Relaxed structures: NiTa2O6

In NiTa2O6, one Ta atom in 8 was replaced by V or Sn. All runs used one cell of 36 atoms, in which the atoms and the lattice relaxed.

V substituting for Ta in NiTa2O6 (P42/mnm), 1 in 8, spin-polarized, relaxed in r2SCAN:
36
Lattice="-4.73 4.7315 0.0078 -4.6971 -4.6985 -0.004 4.71 -0.0053 9.0191" pbc="T T T"
O -3.26 -3.242 -0.002
O -6.171 -1.44 0.006
O -3.267 1.466 0.016
Ni -4.715 4.727 0.032
Ta -2.206 2.215 1.538
Ta -2.263 -2.285 1.566
O -3.758 -0.953 1.559
O -0.898 0.901 1.592
O -5.684 0.968 1.561
O -3.79 3.81 1.659
O -3.328 -3.342 2.941
O -6.116 -1.384 2.942
O -1.349 -1.362 2.945
O -3.323 1.422 2.938
V 0.252 -0.087 2.983
Ta -4.699 0.005 2.98
O 0.905 -0.872 4.392
O -0.896 0.905 4.444
Ni -2.353 -2.336 4.483
O -3.82 -0.884 4.511
O -5.634 0.922 4.499
Ni -2.357 2.351 4.49
Ta -4.782 0.015 6.035
Ta -0.147 0.136 5.984
O -3.335 1.425 6.049
O -1.394 -1.4 6.05
O 1.396 1.397 6.052
O -1.439 3.314 6.061
O 0.918 -0.917 7.423
O -0.994 0.994 7.443
O -0.953 -3.745 7.463
Ta -2.383 -2.33 7.489
O -3.762 -0.931 7.455
Ta -2.517 2.413 7.516
O 3.259 -1.449 9.016
Ni -0.024 0.017 9.007

V substituting for Ta in NiTa2O6 (P42/mnm), 1 in 8, spin-polarized, relaxed in PBEsol:
36
Lattice="-4.7219 4.7221 0.0065 -4.6907 -4.6909 -0.0012 4.7012 -0.0083 8.932" pbc="T T T"
O -3.264 -3.245 0.005
O -6.148 -1.428 0.006
O -1.448 -1.432 0.003
O -3.266 1.454 0.01
Ni -4.71 4.711 0.044
O -3.754 -0.942 1.526
O -5.671 0.973 1.524
Ta -2.216 2.217 1.524
Ta -2.32 -2.324 1.575
O -0.897 0.898 1.574
O -3.786 3.791 1.62
O -3.331 -3.343 2.921
O -6.115 -1.373 2.929
O -1.341 -1.351 2.924
Ta -4.705 0.014 2.948
O -3.321 1.425 2.929
V 0.188 -0.135 2.954
Ni -2.353 -2.337 4.423
O 0.904 -0.893 4.36
O -0.905 0.909 4.39
Ni -2.355 2.354 4.449
O -3.802 -0.891 4.463
O -5.628 0.932 4.46
Ta -0.137 0.132 5.926
O -1.394 -1.402 5.968
Ta -4.737 0.025 5.986
O -3.315 1.419 5.985
O 1.401 1.393 5.968
O -1.426 3.308 5.989
O -0.946 -3.744 7.414
Ta -2.365 -2.332 7.411
O -3.754 -0.937 7.406
O 0.914 -0.914 7.356
O -0.988 0.989 7.389
Ta -2.47 2.436 7.454
Ni -0.019 0.016 8.92

V substituting for Ta in NiTa2O6 (P42/mnm), 1 in 8, spin-polarized, relaxed in r2SCAN+rVV10:
36
Lattice="-4.7107 4.7129 0.007 -4.6807 -4.6829 -0.0035 4.6925 -0.005 9.005" pbc="T T T"
O -3.251 -3.234 0.002
O -6.145 -1.432 0.006
O -3.258 1.457 0.015
Ni -4.694 4.706 0.035
Ta -2.204 2.212 1.535
Ta -2.263 -2.28 1.565
O -3.746 -0.948 1.55
O -0.894 0.896 1.592
O -5.663 0.962 1.553
O -3.771 3.789 1.653
O -3.318 -3.33 2.938
O -6.096 -1.38 2.942
O -1.341 -1.353 2.943
O -3.312 1.418 2.939
V 0.24 -0.091 2.979
Ta -4.685 0.006 2.977
O 0.903 -0.874 4.39
O -0.894 0.903 4.429
Ni -2.345 -2.329 4.474
O -3.801 -0.886 4.503
O -5.616 0.921 4.492
Ni -2.35 2.344 4.484
O -1.388 -1.399 6.036
Ta -4.757 0.013 6.025
Ta -0.144 0.133 5.969
O -3.32 1.418 6.036
O 1.394 1.391 6.036
O -1.431 3.3 6.048
O -3.747 -0.929 7.448
O 0.914 -0.912 7.411
O -0.989 0.989 7.434
O -0.947 -3.734 7.459
Ta -2.371 -2.326 7.478
Ta -2.499 2.404 7.507
O 3.25 -1.441 9.002
Ni -0.024 0.016 8.991

Sn substituting for Ta in NiTa2O6 (P42/mnm), 1 in 8, spin-polarized, relaxed in r2SCAN:
36
Lattice="-4.693 4.693 0 -4.7396 -4.7396 0 4.7163 0.0233 9.1012" pbc="T T T"
O -3.268 -3.268 0.004
O -1.471 -1.471 0.004
O -0.922 0.921 1.394
O -3.771 3.771 1.394
Ta -2.346 2.346 1.509
Ta -2.37 -2.37 1.567
O -3.779 -0.961 1.572
O -5.654 0.914 1.572
O -6.133 -1.44 2.942
O -3.3 1.393 2.942
O -3.306 -3.306 2.974
O -1.433 -1.433 2.974
Ta -4.716 -0.023 2.984
Sn 0 0 3.008
Ni -2.37 -2.37 4.555
O -3.819 -0.921 4.567
O 0.924 -0.924 4.606
O -5.614 0.874 4.567
O -0.924 0.924 4.606
Ni -2.346 2.346 4.569
Ta -4.716 -0.023 6.056
Ta 0 0 6.065
O -1.423 -1.423 6.169
O -3.322 1.371 6.156
O 1.423 1.423 6.169
O -1.371 3.322 6.156
O 0.949 -0.949 7.524
O -0.949 0.949 7.524
O -0.934 -3.805 7.633
Ta -2.37 -2.37 7.584
O -3.805 -0.934 7.633
Ta -2.346 2.346 7.587
O -1.46 -1.46 9.095
Ni -4.716 -0.023 9.085
Ni 0 0 9.079
O 1.46 1.46 9.095

Sn substituting for Ta in NiTa2O6 (P42/mnm), 1 in 8, spin-polarized, relaxed in PBEsol:
36
Lattice="-4.6841 4.6841 0 -4.7275 -4.7275 0 4.7058 0.0217 9.0532" pbc="T T T"
O -0.936 0.936 1.408
O -3.748 3.748 1.408
O -3.772 -0.955 1.547
O -5.639 0.912 1.547
Ta -2.342 2.342 1.515
Ta -2.364 -2.364 1.556
O -3.29 -3.29 2.979
O -6.121 -1.437 2.966
O -1.437 -1.437 2.979
Ta -4.706 -0.022 2.983
Sn 0 0 2.987
O -3.29 1.394 2.966
Ni -2.364 -2.364 4.537
O -3.8 -0.927 4.533
O -5.611 0.884 4.533
Ni -2.342 2.342 4.547
O 0.944 -0.944 4.595
O -0.944 0.944 4.595
Ta -4.706 -0.022 6.039
Ta 0 0 6.048
O -1.416 -1.416 6.111
O -3.302 1.382 6.09
O 1.416 1.416 6.111
O -1.382 3.302 6.09
O -0.945 -3.782 7.545
Ta -2.364 -2.364 7.535
O -3.782 -0.945 7.545
O 0.943 -0.943 7.504
O -0.943 0.943 7.504
Ta -2.342 2.342 7.548
O -1.449 -1.449 9.045
Ni -4.706 -0.022 9.034
Ni 0 0 9.044
O 1.449 1.449 9.045
O -3.248 1.436 9.05
O -1.436 3.248 9.05

Sn substituting for Ta in NiTa2O6 (P42/mnm), 1 in 8, spin-polarized, relaxed in r2SCAN+rVV10:
36
Lattice="-4.6774 4.6774 0 -4.7232 -4.7232 0 4.7003 0.0229 9.0892" pbc="T T T"
O -3.261 -3.261 0.005
O -1.462 -1.462 0.005
O -0.919 0.919 1.391
O -3.759 3.759 1.391
Ta -2.339 2.339 1.507
Ta -2.362 -2.362 1.563
O -3.767 -0.956 1.566
O -5.634 0.911 1.566
O -6.113 -1.435 2.944
O -3.288 1.39 2.944
O -3.295 -3.295 2.975
O -1.428 -1.428 2.975
Ta -4.7 -0.023 2.982
Sn 0 0 3.004
Ni -2.362 -2.362 4.55
O -3.803 -0.921 4.56
O 0.924 -0.924 4.599
O -5.598 0.875 4.56
O -0.924 0.924 4.599
Ni -2.339 2.339 4.563
Ta -4.7 -0.023 6.047
Ta 0 0 6.055
O -3.309 1.368 6.144
O -1.368 3.309 6.144
O -1.419 -1.419 6.156
O 1.419 1.419 6.156
O 0.945 -0.945 7.518
O -0.945 0.945 7.518
O -0.931 -3.793 7.625
Ta -2.362 -2.362 7.576
O -3.793 -0.931 7.625
Ta -2.339 2.339 7.579
O -1.451 -1.451 9.083
Ni -4.7 -0.023 9.074
Ni 0 0 9.067
O 1.451 1.451 9.083
